Relaxed structures: CuSbS2

A uniaxial stress strained CuSbS2 along [100]. Positive strain is tensile. The atoms and the rest of the lattice relaxed, so that the only stress is the imposed one.

CuSbS2 (Pnma), +1.2% uniaxial strain along [100], relaxed in HSE06:
{"group": "Pnma", "cell": {"a": 6.14, "b": 3.8, "c": 14.542}, "sites": [["Cu", "4c", 0.2478, 0.75, 0.3278], ["S", "4c", 0.1227, 0.75, 0.9042], ["S", "4c", 0.131, 0.25, 0.6759], ["Sb", "4c", 0.2339, 0.75, 0.5652]]}

CuSbS2 (Pnma), +1.2% uniaxial strain along [100], relaxed in PBEsol:
{"group": "Pnma", "cell": {"a": 6.084, "b": 3.758, "c": 14.087}, "sites": [["Cu", "4c", 0.2475, 0.25, 0.8281], ["S", "4c", 0.1188, 0.25, 0.6776], ["S", "4c", 0.1222, 0.75, 0.9032], ["Sb", "4c", 0.2238, 0.75, 0.5589]]}

CuSbS2 (Pnma), +1.2% uniaxial strain along [100], relaxed in r2SCAN:
{"group": "Pnma", "cell": {"a": 6.156, "b": 3.786, "c": 14.513}, "sites": [["Cu", "4c", 0.2476, 0.25, 0.8261], ["S", "4c", 0.1195, 0.25, 0.6781], ["S", "4c", 0.1204, 0.75, 0.8996], ["Sb", "4c", 0.2317, 0.75, 0.5661]]}

CuSbS2 (Pnma), +1.2% uniaxial strain along [100], relaxed in r2SCAN+D3(BJ):
{"group": "Pnma", "cell": {"a": 6.106, "b": 3.76, "c": 14.326}, "sites": [["Cu", "4c", 0.2468, 0.25, 0.8263], ["S", "4c", 0.1193, 0.25, 0.6775], ["S", "4c", 0.1194, 0.75, 0.9011], ["Sb", "4c", 0.2276, 0.75, 0.5632]]}

CuSbS2 (Pnma), +2.4% uniaxial strain along [100], relaxed in HSE06:
{"group": "Pnma", "cell": {"a": 6.213, "b": 3.795, "c": 14.503}, "sites": [["Cu", "4c", 0.2465, 0.75, 0.3275], ["S", "4c", 0.1206, 0.75, 0.9035], ["S", "4c", 0.1294, 0.25, 0.6758], ["Sb", "4c", 0.2361, 0.75, 0.5651]]}

CuSbS2 (Pnma), +2.4% uniaxial strain along [100], relaxed in PBEsol:
{"group": "Pnma", "cell": {"a": 6.156, "b": 3.752, "c": 14.038}, "sites": [["Cu", "4c", 0.2483, 0.25, 0.8278], ["S", "4c", 0.1163, 0.25, 0.6775], ["S", "4c", 0.1201, 0.75, 0.9028], ["Sb", "4c", 0.2254, 0.75, 0.5586]]}

CuSbS2 (Pnma), +2.4% uniaxial strain along [100], relaxed in r2SCAN:
{"group": "Pnma", "cell": {"a": 6.229, "b": 3.78, "c": 14.467}, "sites": [["Cu", "4c", 0.2486, 0.25, 0.8259], ["S", "4c", 0.1175, 0.25, 0.678], ["S", "4c", 0.1182, 0.75, 0.8991], ["Sb", "4c", 0.2336, 0.75, 0.5659]]}

CuSbS2 (Pnma), +2.4% uniaxial strain along [100], relaxed in r2SCAN+D3(BJ):
{"group": "Pnma", "cell": {"a": 6.179, "b": 3.754, "c": 14.279}, "sites": [["Cu", "4c", 0.2479, 0.25, 0.8261], ["S", "4c", 0.1172, 0.25, 0.6774], ["S", "4c", 0.1172, 0.75, 0.9006], ["Sb", "4c", 0.2294, 0.75, 0.563]]}

CuSbS2 (Pnma), +3.6% uniaxial strain along [100], relaxed in HSE06:
{"group": "Pnma", "cell": {"a": 6.286, "b": 3.79, "c": 14.464}, "sites": [["Cu", "4c", 0.2452, 0.75, 0.3272], ["S", "4c", 0.1185, 0.75, 0.9028], ["S", "4c", 0.1279, 0.25, 0.6756], ["Sb", "4c", 0.2385, 0.75, 0.565]]}

CuSbS2 (Pnma), +3.6% uniaxial strain along [100], relaxed in PBEsol:
{"group": "Pnma", "cell": {"a": 6.228, "b": 3.746, "c": 13.988}, "sites": [["Cu", "4c", 0.2493, 0.25, 0.8277], ["S", "4c", 0.114, 0.25, 0.6775], ["S", "4c", 0.118, 0.75, 0.9023], ["Sb", "4c", 0.2272, 0.75, 0.5584]]}

CuSbS2 (Pnma), +3.6% uniaxial strain along [100], relaxed in r2SCAN:
{"group": "Pnma", "cell": {"a": 6.302, "b": 3.775, "c": 14.42}, "sites": [["Cu", "4c", 0.2499, 0.25, 0.8258], ["S", "4c", 0.116, 0.25, 0.6778], ["S", "4c", 0.1163, 0.75, 0.8986], ["Sb", "4c", 0.2356, 0.75, 0.5656]]}

CuSbS2 (Pnma), +3.6% uniaxial strain along [100], relaxed in r2SCAN+D3(BJ):
{"group": "Pnma", "cell": {"a": 6.251, "b": 3.748, "c": 14.233}, "sites": [["Cu", "4c", 0.249, 0.25, 0.826], ["S", "4c", 0.115, 0.75, 0.9], ["S", "4c", 0.1152, 0.25, 0.6773], ["Sb", "4c", 0.2312, 0.75, 0.5628]]}

CuSbS2 (Pnma), +3.6% uniaxial strain along [100], other dimensions held, relaxed in HSE06:
{"group": "Pnma", "cell": {"a": 6.286, "b": 3.807, "c": 14.588}, "sites": [["Cu", "4c", 0.2443, 0.75, 0.3275], ["S", "4c", 0.1206, 0.75, 0.9024], ["S", "4c", 0.1299, 0.25, 0.676], ["Sb", "4c", 0.2406, 0.75, 0.5667]]}

CuSbS2 (Pnma), +3.6% uniaxial strain along [100], other dimensions held, relaxed in PBEsol:
{"group": "Pnma", "cell": {"a": 6.228, "b": 3.765, "c": 14.135}, "sites": [["Cu", "4c", 0.2499, 0.75, 0.3277], ["S", "4c", 0.1159, 0.25, 0.6779], ["S", "4c", 0.1205, 0.75, 0.902], ["Sb", "4c", 0.2297, 0.75, 0.5603]]}

CuSbS2 (Pnma), +3.6% uniaxial strain along [100], other dimensions held, relaxed in r2SCAN:
{"group": "Pnma", "cell": {"a": 6.302, "b": 3.792, "c": 14.56}, "sites": [["Cu", "4c", 0.2499, 0.25, 0.8256], ["S", "4c", 0.117, 0.25, 0.6783], ["S", "4c", 0.1178, 0.75, 0.8977], ["Sb", "4c", 0.2376, 0.75, 0.5677]]}

CuSbS2 (Pnma), +3.6% uniaxial strain along [100], other dimensions held, relaxed in r2SCAN+D3(BJ):
{"group": "Pnma", "cell": {"a": 6.251, "b": 3.767, "c": 14.37}, "sites": [["Cu", "4c", 0.249, 0.25, 0.8259], ["S", "4c", 0.1163, 0.25, 0.6777], ["S", "4c", 0.1166, 0.75, 0.8994], ["Sb", "4c", 0.233, 0.75, 0.5647]]}
